Relaxed structures: Ba4Sr4Ca5

Films of Ba4Sr4Ca5 with (100) faces were cut to different thicknesses. Each has the bulk's composition, and bare surfaces. Indices refer to the conventional cell of the ordered crystal (I4/m). The in-plane lattice was held at the bulk's, and all atoms relaxed.

Ba4Sr4Ca5 (I4/m), relaxed in PBEsol:
{"group": "I4/m", "cell": {"a": 14.795, "c": 5.905}, "sites": [["Ba", "8h", 0.1485, 0.2269, 0], ["Ca", "2a", 0, 0, 0], ["Ca", "8h", 0.039, 0.8155, 0.5], ["Sr", "8h", 0.0806, 0.6139, 0]]}

The (100) surface of Ba4Sr4Ca5 (I4/m), 7.4 Å film, relaxed in r2SCAN:
13
Lattice="15.2029 0 0 0 6.0853 0 0 0 19.7208" pbc="T T F"
Ba 9.604 3.043 6.338
Ba 4.29 3.043 7.467
Ca 7.088 0 7.7
Sr 1.182 0 8.116
Sr 13.436 3.043 8.689
Ca 10.656 0 9.185
Ca 7.601 3.043 9.86
Ca 4.547 0 10.536
Sr 1.767 3.043 11.031
Sr 14.021 0 11.605
Ca 8.115 0 12.021
Ba 10.913 3.043 12.254
Ba 5.599 3.043 13.383

The (100) surface of Ba4Sr4Ca5 (I4/m), 7.4 Å film, relaxed in PBEsol:
13
Lattice="14.7921 0.0002 0 0.0001 5.9069 0 0 0 19.7208" pbc="T T F"
Ba 9.358 2.954 6.393
Ba 4.159 2.954 7.514
Ca 6.889 0 7.727
Sr 1.146 0 8.141
Sr 13.064 2.954 8.713
Ca 10.36 0 9.209
Ca 7.396 2.954 9.86
Ca 4.433 0 10.512
Sr 1.728 2.953 11.008
Sr 13.646 0 11.58
Ca 7.903 0 11.993
Ba 10.633 2.953 12.207
Ba 5.434 2.953 13.328

The (100) surface of Ba4Sr4Ca5 (I4/m), 14.8 Å film, relaxed in r2SCAN:
26
Lattice="15.2029 0 0 0 6.0853 0 0 0 27.1169" pbc="T T F"
Ba 9.59 3.043 6.282
Ba 4.349 3.043 7.32
Ca 7.093 0 7.559
Sr 1.276 0 7.99
Sr 13.453 3.043 8.426
Ca 10.555 0 9.184
Ca 7.641 3.043 9.87
Ca 4.645 0 10.393
Sr 1.719 3.043 10.884
Sr 14.056 0 11.494
Ba 11.117 3.043 12.012
Ca 8.149 0 12.487
Ba 5.33 3.043 13.204
Ba 2.272 0 13.913
Ca 14.656 3.043 14.63
Ba 11.688 0 15.105
Sr 8.748 3.043 15.622
Sr 5.882 0 16.233
Ca 2.956 3.043 16.724
Ca 15.164 0 17.246
Ca 12.249 3.043 17.933
Sr 9.351 0 18.691
Sr 6.325 3.043 19.127
Ca 0.508 3.043 19.558
Ba 3.253 0 19.797
Ba 13.214 0 20.835

The (100) surface of Ba4Sr4Ca5 (I4/m), 14.8 Å film, relaxed in PBEsol:
26
Lattice="14.7921 0.0002 0 0.0001 5.9069 0 0 0 27.1169" pbc="T T F"
Ba 9.305 2.953 6.45
Ba 4.198 2.953 7.512
Ca 6.854 0 7.665
Sr 1.223 0 8.121
Sr 13.051 2.954 8.575
Ca 10.226 0 9.302
Ca 7.419 2.954 9.965
Ca 4.515 0 10.493
Sr 1.666 2.953 10.967
Sr 13.658 0 11.549
Ba 10.812 2.954 12.062
Ca 7.936 0 12.549
Ba 5.173 2.953 13.225
Ba 2.223 0 13.892
Ca 14.252 2.954 14.568
Ba 11.376 0 15.055
Sr 8.53 2.953 15.568
Sr 5.73 0 16.149
Ca 2.881 2.953 16.624
Ca 14.769 0 17.152
Ca 11.962 2.954 17.815
Sr 9.137 0 18.542
Sr 6.173 2.953 18.996
Ca 0.542 2.953 19.451
Ba 3.198 0 19.605
Ba 12.883 0 20.667

The (100) surface of Ba4Sr4Ca5 (I4/m), 22.2 Å film, relaxed in r2SCAN:
39
Lattice="15.2029 0 0 0 6.0853 0 0 0 34.5129" pbc="T T F"
Ba 9.547 3.043 6.203
Ba 4.365 3.043 7.24
Ca 7.08 0 7.509
Sr 1.304 0 7.842
Sr 13.464 3.043 8.262
Ca 10.549 0 9.078
Ca 7.617 3.043 9.817
Ca 4.633 0 10.334
Sr 1.721 3.043 10.752
Sr 14.079 0 11.304
Ba 11.143 3.043 11.868
Ca 8.157 0 12.408
Ba 5.275 3.043 13.155
Ba 2.222 0 13.841
Ca 14.668 3.043 14.444
Ba 11.782 0 14.938
Sr 8.819 3.043 15.482
Sr 5.859 0 16.069
Ca 2.779 3.043 16.741
Ca 0 0 17.256
Ca 12.424 3.043 17.772
Sr 9.344 0 18.444
Sr 6.384 3.043 19.031
Ba 3.421 0 19.575
Ca 0.535 3.043 20.069
Ba 12.981 0 20.672
Ba 9.928 3.043 21.358
Ca 7.046 0 22.105
Ba 4.059 3.043 22.645
Sr 1.124 0 23.209
Sr 13.482 3.043 23.761
Ca 10.57 0 24.179
Ca 7.586 3.043 24.696
Ca 4.654 0 25.435
Sr 1.739 3.043 26.251
Sr 13.899 0 26.671
Ca 8.123 0 27.004
Ba 10.838 3.043 27.272
Ba 5.656 3.043 28.31

The (100) surface of Ba4Sr4Ca5 (I4/m), 22.2 Å film, relaxed in PBEsol:
39
Lattice="14.7921 0.0002 0 0.0001 5.9069 0 0 0 34.5129" pbc="T T F"
Ba 9.222 2.953 6.461
Ba 4.166 2.953 7.529
Ca 6.797 0 7.711
Sr 1.203 0 8.083
Sr 13.018 2.954 8.51
Ca 10.184 0 9.288
Ca 7.366 2.953 10.003
Ca 4.461 0 10.531
Sr 1.623 2.953 10.948
Sr 13.632 0 11.475
Ba 10.804 2.953 12.024
Ca 7.915 0 12.56
Ba 5.093 2.953 13.267
Ba 2.138 0 13.921
Ca 14.225 2.954 14.506
Ba 11.438 0 15.013
Sr 8.566 2.954 15.525
Sr 5.686 0 16.091
Ca 2.71 2.953 16.728
Ca 0 0 17.256
Ca 12.083 2.954 17.785
Sr 9.106 0 18.422
Sr 6.226 2.953 18.988
Ba 3.354 0 19.5
Ca 0.567 2.953 20.007
Ba 12.654 0 20.592
Ba 9.699 2.954 21.246
Ca 6.877 0 21.953
Ba 3.988 2.954 22.489
Sr 1.16 0 23.038
Sr 13.169 2.954 23.565
Ca 10.331 0 23.982
Ca 7.427 2.954 24.51
Ca 4.608 0 25.225
Sr 1.774 2.953 26.003
Sr 13.589 0 26.43
Ca 7.995 0 26.802
Ba 10.626 2.954 26.984
Ba 5.57 2.954 28.052
